Relaxed structures: Zr2AgIn

In Zr2AgIn, one In atom in 8 was replaced by Mg, Ga or Pb. All runs used one cell of 32 atoms, in which the atoms and the lattice relaxed.

Zr2AgIn (I4/mmm), relaxed in r2SCAN+rVV10:
{"group": "I4/mmm", "cell": {"a": 4.382, "c": 8.587}, "sites": [["Ag", "2a", 0, 0, 0], ["In", "2b", 0, 0, 0.5], ["Zr", "4d", 0, 0.5, 0.25]]}

Zr2AgIn (I4/mmm), relaxed in HSE06:
{"group": "I4/mmm", "cell": {"a": 4.435, "c": 8.514}, "sites": [["Ag", "2a", 0, 0, 0], ["In", "2b", 0, 0, 0.5], ["Zr", "4d", 0, 0.5, 0.25]]}

Mg substituting for In in Zr2AgIn (I4/mmm), 1 in 8, relaxed in r2SCAN:
{"group": "I4/mmm", "cell": {"a": 8.778, "c": 17.323}, "sites": [["Ag", "4d", 0, 0.5, 0.25], ["Ag", "4e", 0, 0, 0.2505], ["Ag", "8h", 0.2467, 0.2467, 0], ["In", "2b", 0, 0, 0.5], ["In", "4c", 0, 0.5, 0], ["In", "8f", 0.25, 0.25, 0.25], ["Mg", "2a", 0, 0, 0], ["Zr", "16n", 0, 0.25, 0.3753], ["Zr", "16n", 0, 0.2503, 0.1257]]}

Mg substituting for In in Zr2AgIn (I4/mmm), 1 in 8, relaxed in PBEsol:
{"group": "I4/mmm", "cell": {"a": 8.6, "c": 17.39}, "sites": [["Ag", "4d", 0, 0.5, 0.25], ["Ag", "4e", 0, 0, 0.2507], ["Ag", "8h", 0.2477, 0.2477, 0], ["In", "2b", 0, 0, 0.5], ["In", "4c", 0, 0.5, 0], ["In", "8f", 0.25, 0.25, 0.25], ["Mg", "2a", 0, 0, 0], ["Zr", "16n", 0, 0.25, 0.1256], ["Zr", "16n", 0, 0.2502, 0.3752]]}

Mg substituting for In in Zr2AgIn (I4/mmm), 1 in 8, relaxed in r2SCAN+rVV10:
{"group": "I4/mmm", "cell": {"a": 8.735, "c": 17.268}, "sites": [["Ag", "4d", 0, 0.5, 0.25], ["Ag", "4e", 0, 0, 0.2506], ["Ag", "8h", 0.247, 0.247, 0], ["In", "2b", 0, 0, 0.5], ["In", "4c", 0, 0.5, 0], ["In", "8f", 0.25, 0.25, 0.25], ["Mg", "2a", 0, 0, 0], ["Zr", "16n", 0, 0.2501, 0.3752], ["Zr", "16n", 0, 0.2503, 0.1256]]}

Mg substituting for In in Zr2AgIn (I4/mmm), 1 in 8, relaxed in HSE06:
{"group": "I4/mmm", "cell": {"a": 8.866, "c": 17.04}, "sites": [["Ag", "4d", 0, 0.5, 0.25], ["Ag", "4e", 0, 0, 0.2498], ["Ag", "8h", 0.2473, 0.2473, 0], ["In", "2b", 0, 0, 0.5], ["In", "4c", 0, 0.5, 0], ["In", "8f", 0.25, 0.25, 0.25], ["Mg", "2a", 0, 0, 0], ["Zr", "16n", 0, 0.2502, 0.3751], ["Zr", "16n", 0, 0.2506, 0.1254]]}

Ga substituting for In in Zr2AgIn (I4/mmm), 1 in 8, relaxed in r2SCAN:
{"group": "I4/mmm", "cell": {"a": 8.824, "c": 17.011}, "sites": [["Ag", "4d", 0, 0.5, 0.25], ["Ag", "4e", 0, 0, 0.2496], ["Ag", "8h", 0.2481, 0.2481, 0.5], ["Ga", "2a", 0, 0, 0], ["In", "2b", 0, 0, 0.5], ["In", "4c", 0, 0.5, 0], ["In", "8f", 0.25, 0.25, 0.25], ["Zr", "16n", 0, 0.2448, 0.1213], ["Zr", "16n", 0, 0.252, 0.3744]]}

Ga substituting for In in Zr2AgIn (I4/mmm), 1 in 8, relaxed in PBEsol:
{"group": "I4/mmm", "cell": {"a": 8.658, "c": 17.048}, "sites": [["Ag", "4d", 0, 0.5, 0.25], ["Ag", "4e", 0, 0, 0.2499], ["Ag", "8h", 0.2492, 0.2492, 0.5], ["Ga", "2a", 0, 0, 0], ["In", "2b", 0, 0, 0.5], ["In", "4c", 0, 0.5, 0], ["In", "8f", 0.25, 0.25, 0.25], ["Zr", "16n", 0, 0.2453, 0.1218], ["Zr", "16n", 0, 0.2517, 0.3747]]}

Ga substituting for In in Zr2AgIn (I4/mmm), 1 in 8, relaxed in r2SCAN+rVV10:
{"group": "I4/mmm", "cell": {"a": 8.778, "c": 16.967}, "sites": [["Ag", "4d", 0, 0.5, 0.25], ["Ag", "4e", 0, 0, 0.2497], ["Ag", "8h", 0.2483, 0.2483, 0.5], ["Ga", "2a", 0, 0, 0], ["In", "2b", 0, 0, 0.5], ["In", "4c", 0, 0.5, 0], ["In", "8f", 0.25, 0.25, 0.25], ["Zr", "16n", 0, 0.2449, 0.1215], ["Zr", "16n", 0, 0.2519, 0.3745]]}

Ga substituting for In in Zr2AgIn (I4/mmm), 1 in 8, relaxed in HSE06:
{"group": "I4/mmm", "cell": {"a": 8.926, "c": 16.671}, "sites": [["Ag", "4d", 0, 0.5, 0.25], ["Ag", "4e", 0, 0, 0.2496], ["Ag", "8h", 0.2473, 0.2473, 0.5], ["Ga", "2a", 0, 0, 0], ["In", "2b", 0, 0, 0.5], ["In", "4c", 0, 0.5, 0], ["In", "8f", 0.25, 0.25, 0.25], ["Zr", "16n", 0, 0.2444, 0.1212], ["Zr", "16n", 0, 0.2516, 0.3742]]}

Pb substituting for In in Zr2AgIn (I4/mmm), 1 in 8, relaxed in r2SCAN:
{"group": "I4/mmm", "cell": {"a": 8.853, "c": 17.12}, "sites": [["Ag", "4d", 0, 0.5, 0.25], ["Ag", "4e", 0, 0, 0.2492], ["Ag", "8h", 0.2455, 0.2455, 0.5], ["In", "2b", 0, 0, 0.5], ["In", "4c", 0, 0.5, 0], ["In", "8f", 0.25, 0.25, 0.25], ["Pb", "2a", 0, 0, 0], ["Zr", "16n", 0, 0.25, 0.3745], ["Zr", "16n", 0, 0.2512, 0.1251]]}

Pb substituting for In in Zr2AgIn (I4/mmm), 1 in 8, relaxed in PBEsol:
{"group": "I4/mmm", "cell": {"a": 8.693, "c": 17.142}, "sites": [["Ag", "4d", 0, 0.5, 0.25], ["Ag", "4e", 0, 0, 0.2491], ["Ag", "8h", 0.2461, 0.2461, 0.5], ["In", "2b", 0, 0, 0.5], ["In", "4c", 0, 0.5, 0], ["In", "8f", 0.25, 0.25, 0.25], ["Pb", "2a", 0, 0, 0], ["Zr", "16n", 0, 0.2498, 0.3746], ["Zr", "16n", 0, 0.2516, 0.1252]]}

Pb substituting for In in Zr2AgIn (I4/mmm), 1 in 8, relaxed in r2SCAN+rVV10:
{"group": "I4/mmm", "cell": {"a": 8.809, "c": 17.072}, "sites": [["Ag", "4d", 0, 0.5, 0.25], ["Ag", "4e", 0, 0, 0.2492], ["Ag", "8h", 0.2456, 0.2456, 0.5], ["In", "2b", 0, 0, 0.5], ["In", "4c", 0, 0.5, 0], ["In", "8f", 0.25, 0.25, 0.25], ["Pb", "2a", 0, 0, 0], ["Zr", "16n", 0, 0.25, 0.3745], ["Zr", "16n", 0, 0.2513, 0.1251]]}

Pb substituting for In in Zr2AgIn (I4/mmm), 1 in 8, relaxed in HSE06:
{"group": "I4/mmm", "cell": {"a": 8.929, "c": 16.861}, "sites": [["Ag", "4d", 0, 0.5, 0.25], ["Ag", "4e", 0, 0, 0.2495], ["Ag", "8h", 0.2455, 0.2455, 0.5], ["In", "2b", 0, 0, 0.5], ["In", "4c", 0, 0.5, 0], ["In", "8f", 0.25, 0.25, 0.25], ["Pb", "2a", 0, 0, 0], ["Zr", "16n", 0, 0.2501, 0.3745], ["Zr", "16n", 0, 0.2509, 0.125]]}
